Relaxed structures: Sr2PdTeO6

The amount of Se in Sr2PdTeO6 was varied, by putting it in place of one Te atom in cells of 60 and 40 atoms. In each cell the atoms and the lattice relaxed.

Sr2PdTeO6 (C2/m), relaxed in HSE06:
{"group": "C2/m", "cell": {"a": 10.795, "b": 5.383, "c": 5.07, "beta": 110.67}, "sites": [["O", "4i", 0.1734, 0.5, 0.7712], ["O", "8j", 0.0695, 0.2498, 0.3122], ["Pd", "2a", 0, 0, 0], ["Sr", "4i", 0.2333, 0, 0.7147], ["Te", "2d", 0, 0.5, 0.5]]}

Sr2PdTeO6 (C2/m), relaxed in r2SCAN+D3(BJ):
{"group": "C2/m", "cell": {"a": 10.695, "b": 5.391, "c": 5.025, "beta": 109.44}, "sites": [["O", "4i", 0.174, 0.5, 0.7692], ["O", "8j", 0.072, 0.2494, 0.3109], ["Pd", "2a", 0, 0, 0], ["Sr", "4i", 0.23, 0, 0.716], ["Te", "2d", 0, 0.5, 0.5]]}

Se substituting for Te in Sr2PdTeO6 (C2/m), 16.7% Se, relaxed in HSE06:
{"group": "C2/m", "cell": {"a": 11.876, "b": 16.071, "c": 10.125, "beta": 122.27}, "sites": [["O", "4i", 0.1612, 0.5, 0.0331], ["O", "4i", 0.1732, 0.5, 0.536], ["O", "8j", 0.0647, 0.4198, 0.1542], ["O", "8j", 0.0678, 0.2507, 0.6636], ["O", "8j", 0.0694, 0.2509, 0.1628], ["O", "8j", 0.0699, 0.0833, 0.6642], ["O", "8j", 0.0707, 0.0832, 0.164], ["O", "8j", 0.0711, 0.4169, 0.6645], ["O", "8j", 0.174, 0.1664, 0.0376], ["O", "8j", 0.1752, 0.1669, 0.5408], ["Pd", "4i", 0.0008, 0, 0.2505], ["Pd", "8j", 0.0021, 0.3354, 0.7542], ["Se", "2b", 0, 0.5, 0], ["Sr", "4i", 0.2343, 0, 0.1229], ["Sr", "4i", 0.2382, 0, 0.6321], ["Sr", "8j", 0.2303, 0.3342, 0.1238], ["Sr", "8j", 0.2327, 0.333, 0.6249], ["Te", "2d", 0, 0.5, 0.5], ["Te", "4g", 0, 0.1667, 0], ["Te", "4h", 0, 0.1669, 0.5]]}

Se substituting for Te in Sr2PdTeO6 (C2/m), 16.7% Se, relaxed in PBEsol:
{"group": "C2/m", "cell": {"a": 11.96, "b": 16.092, "c": 10.015, "beta": 122.55}, "sites": [["O", "4i", 0.163, 0.5, 0.035], ["O", "4i", 0.1749, 0.5, 0.5387], ["O", "8j", 0.0689, 0.4187, 0.1597], ["O", "8j", 0.0717, 0.2514, 0.6688], ["O", "8j", 0.0734, 0.2517, 0.1679], ["O", "8j", 0.074, 0.0825, 0.6693], ["O", "8j", 0.0746, 0.0825, 0.169], ["O", "8j", 0.075, 0.4162, 0.6695], ["O", "8j", 0.1757, 0.1665, 0.0403], ["O", "8j", 0.1768, 0.1669, 0.5431], ["Pd", "4i", 0.0004, 0, 0.2503], ["Pd", "8j", 0.0019, 0.3355, 0.7543], ["Se", "2b", 0, 0.5, 0], ["Sr", "4i", 0.2319, 0, 0.1203], ["Sr", "4i", 0.2358, 0, 0.629], ["Sr", "8j", 0.2286, 0.3341, 0.1215], ["Sr", "8j", 0.2305, 0.333, 0.6225], ["Te", "2d", 0, 0.5, 0.5], ["Te", "4g", 0, 0.1668, 0], ["Te", "4h", 0, 0.1669, 0.5]]}

Se substituting for Te in Sr2PdTeO6 (C2/m), 16.7% Se, relaxed in r2SCAN:
{"group": "C2/m", "cell": {"a": 11.971, "b": 16.145, "c": 10.095, "beta": 122.74}, "sites": [["O", "4i", 0.1617, 0.5, 0.0339], ["O", "4i", 0.1736, 0.5, 0.5374], ["O", "8j", 0.0672, 0.4194, 0.1572], ["O", "8j", 0.0697, 0.2508, 0.6659], ["O", "8j", 0.0714, 0.251, 0.1652], ["O", "8j", 0.0719, 0.0831, 0.6665], ["O", "8j", 0.0726, 0.0831, 0.1663], ["O", "8j", 0.073, 0.4167, 0.6667], ["O", "8j", 0.1743, 0.1665, 0.0389], ["O", "8j", 0.1755, 0.1668, 0.5419], ["Pd", "4i", 0.0007, 0, 0.2504], ["Pd", "8j", 0.002, 0.3354, 0.7542], ["Se", "2b", 0, 0.5, 0], ["Sr", "4i", 0.2317, 0, 0.1202], ["Sr", "4i", 0.2354, 0, 0.6287], ["Sr", "8j", 0.2283, 0.3341, 0.1212], ["Sr", "8j", 0.2303, 0.333, 0.622], ["Te", "2d", 0, 0.5, 0.5], ["Te", "4g", 0, 0.1668, 0], ["Te", "4h", 0, 0.1669, 0.5]]}

Se substituting for Te in Sr2PdTeO6 (C2/m), 16.7% Se, relaxed in r2SCAN+D3(BJ):
{"group": "C2/m", "cell": {"a": 11.946, "b": 16.101, "c": 10.046, "beta": 122.95}, "sites": [["O", "4i", 0.1622, 0.5, 0.0344], ["O", "4i", 0.1739, 0.5, 0.5378], ["O", "8j", 0.0675, 0.4194, 0.1578], ["O", "8j", 0.0701, 0.2508, 0.6666], ["O", "8j", 0.0719, 0.251, 0.166], ["O", "8j", 0.0722, 0.0831, 0.6672], ["O", "8j", 0.0732, 0.0831, 0.167], ["O", "8j", 0.0734, 0.4167, 0.6674], ["O", "8j", 0.1746, 0.1665, 0.0392], ["O", "8j", 0.1759, 0.1668, 0.5425], ["Pd", "4i", 0.0009, 0, 0.2505], ["Pd", "8j", 0.0019, 0.3354, 0.7542], ["Se", "2b", 0, 0.5, 0], ["Sr", "4i", 0.2309, 0, 0.119], ["Sr", "4i", 0.2346, 0, 0.6278], ["Sr", "8j", 0.2276, 0.3341, 0.1203], ["Sr", "8j", 0.2294, 0.333, 0.6209], ["Te", "2d", 0, 0.5, 0.5], ["Te", "4g", 0, 0.1668, 0], ["Te", "4h", 0, 0.1668, 0.5]]}

Se substituting for Te in Sr2PdTeO6 (C2/m), 25% Se, relaxed in HSE06:
{"group": "C2/m", "cell": {"a": 10.117, "b": 10.69, "c": 10.697, "beta": 110.61}, "sites": [["O", "4i", 0.126, 0.5, 0.6625], ["O", "4i", 0.1362, 0, 0.6738], ["O", "8j", 0.0915, 0.3789, 0.4373], ["O", "8j", 0.0931, 0.1247, 0.929], ["O", "8j", 0.0937, 0.1256, 0.4297], ["O", "8j", 0.0937, 0.3754, 0.929], ["O", "8j", 0.1366, 0.2501, 0.1749], ["Pd", "4f", 0.25, 0.25, 0.5], ["Pd", "4i", 0.2497, 0, 0.9996], ["Se", "2d", 0, 0.5, 0.5], ["Sr", "4i", 0.1072, 0.5, 0.2388], ["Sr", "4i", 0.1113, 0, 0.2339], ["Sr", "8j", 0.1063, 0.2517, 0.7294], ["Te", "2c", 0, 0, 0.5], ["Te", "4g", 0, 0.2503, 0]]}

Se substituting for Te in Sr2PdTeO6 (C2/m), 25% Se, relaxed in PBEsol:
{"group": "C2/m", "cell": {"a": 10.014, "b": 10.704, "c": 10.665, "beta": 109.56}, "sites": [["O", "4i", 0.1259, 0.5, 0.6644], ["O", "4i", 0.1353, 0, 0.6756], ["O", "8j", 0.0929, 0.3772, 0.4333], ["O", "8j", 0.0942, 0.1236, 0.9252], ["O", "8j", 0.0946, 0.1266, 0.4257], ["O", "8j", 0.0949, 0.3766, 0.9251], ["O", "8j", 0.1357, 0.2503, 0.1766], ["Pd", "4f", 0.25, 0.25, 0.5], ["Pd", "4i", 0.2497, 0, 0.9999], ["Se", "2d", 0, 0.5, 0.5], ["Sr", "4i", 0.108, 0.5, 0.2366], ["Sr", "4i", 0.1115, 0, 0.2319], ["Sr", "8j", 0.1069, 0.2517, 0.7276], ["Te", "2c", 0, 0, 0.5], ["Te", "4g", 0, 0.2504, 0]]}

Se substituting for Te in Sr2PdTeO6 (C2/m), 25% Se, relaxed in r2SCAN:
{"group": "C2/m", "cell": {"a": 10.093, "b": 10.74, "c": 10.666, "beta": 109.78}, "sites": [["O", "4i", 0.1258, 0.5, 0.6631], ["O", "4i", 0.1352, 0, 0.6742], ["O", "8j", 0.092, 0.3783, 0.4349], ["O", "8j", 0.0934, 0.1245, 0.9271], ["O", "8j", 0.0939, 0.1257, 0.4278], ["O", "8j", 0.0941, 0.3757, 0.9271], ["O", "8j", 0.1356, 0.2503, 0.1752], ["Pd", "4f", 0.25, 0.25, 0.5], ["Pd", "4i", 0.2497, 0, 0.9997], ["Se", "2d", 0, 0.5, 0.5], ["Sr", "4i", 0.1079, 0.5, 0.2362], ["Sr", "4i", 0.1115, 0, 0.2317], ["Sr", "8j", 0.1069, 0.2517, 0.7273], ["Te", "2c", 0, 0, 0.5], ["Te", "4g", 0, 0.2504, 0]]}

Se substituting for Te in Sr2PdTeO6 (C2/m), 25% Se, relaxed in r2SCAN+D3(BJ):
{"group": "C2/m", "cell": {"a": 10.045, "b": 10.71, "c": 10.601, "beta": 109.5}, "sites": [["O", "4i", 0.1257, 0.5, 0.6635], ["O", "4i", 0.1351, 0, 0.6746], ["O", "8j", 0.0923, 0.3783, 0.4346], ["O", "8j", 0.0936, 0.1245, 0.9266], ["O", "8j", 0.0942, 0.1258, 0.4273], ["O", "8j", 0.0944, 0.3757, 0.9267], ["O", "8j", 0.1356, 0.2503, 0.1755], ["Pd", "4f", 0.25, 0.25, 0.5], ["Pd", "4i", 0.2496, 0, 0.9995], ["Se", "2d", 0, 0.5, 0.5], ["Sr", "4i", 0.1081, 0.5, 0.2354], ["Sr", "4i", 0.1118, 0, 0.2309], ["Sr", "8j", 0.107, 0.2517, 0.7265], ["Te", "2c", 0, 0, 0.5], ["Te", "4g", 0, 0.2504, 0]]}
